Crystal record: Sc4Pd2AuIn (R-3m)

The starting structure is a calculated one from the Alexandria database (agm004803771).

How was it computed?
Structure relaxed by r2SCAN in our DFT code. Also run on that structure: the hybrid HSE06 (our DFT code). Relaxed separately: PBEsol (our DFT code) and the machine-learned potential MACE-MPA-0.

Computing times, on virtual CPUs of a shared AMD EPYC server
Method | k-points | One run
r2SCAN (our DFT code) | 8×8×8 | 65 s on 1 CPU
r2SCAN (VASP) | 8×8×8 | not given
PBEsol (our DFT code) | 8×8×8 | 43 s on 1 CPU
SCAN+rVV10 (VASP) | 8×8×8 | not given
r2SCAN+SOC (our DFT code) | 8×8×8 | 1.7 min on 2 CPUs
HSE06 (our DFT code) | 8×8×8 | 53 s on 12 CPUs
MACE-MPA-0 | n/a | under 1 s on 1 CPU
One run is the wall time to compute the 8-atom cell from scratch, at fixed geometry with those k-points, plus any analysis of its bands, orbitals and charges, which differs between methods.

HSE06 tends to make a metal's bands too wide and its moments too large, so a GGA is often nearer to measurement. The density of states is a broadened average over interpolated bands, and can be 20% or more from the value at the Fermi level itself.

What does the calculation predict?
Property | Method and value
Formation energy (eV/atom) | r2SCAN gives −0.809, PBEsol gives −0.762, MACE-MPA-0 gives −0.743
Volume per atom (Å³) | r2SCAN gives 19.38, PBEsol gives 18.87, MACE-MPA-0 gives 19.84
Bulk modulus (GPa) | PBEsol gives 108, MACE-MPA-0 gives 79
Density of states at E_F (states/eV per atom) | r2SCAN gives 0.66, HSE06 gives 0.53, PBEsol gives 0.75
Shear modulus (GPa) | PBEsol gives 33, MACE-MPA-0 gives 30
Debye temperature from elasticity (K) | PBEsol gives 261, MACE-MPA-0 gives 249
Highest phonon at Γ (cm⁻¹) | PBEsol gives 227, MACE-MPA-0 gives 186

It has no band gap in r2SCAN. It has none in HSE06 either.

What is known of its stability?
At 0 K, PBEsol finds a vibration that is very soft or unstable.

Where are the atoms?
data_Sc4Pd2AuIn
_symmetry_space_group_name_H-M 'R-3m'
_symmetry_Int_Tables_number 166
_cell_length_a 4.777
_cell_length_b 4.777
_cell_length_c 23.539
_cell_angle_alpha 90
_cell_angle_beta 90
_cell_angle_gamma 120
loop_
_atom_site_label
_atom_site_fract_x
_atom_site_fract_y
_atom_site_fract_z
Sc1 0 0 0.1199
Sc2 0 0 0.3713
Pd1 0 0 0.2411
In1 0 0 0.5
Au1 0 0 0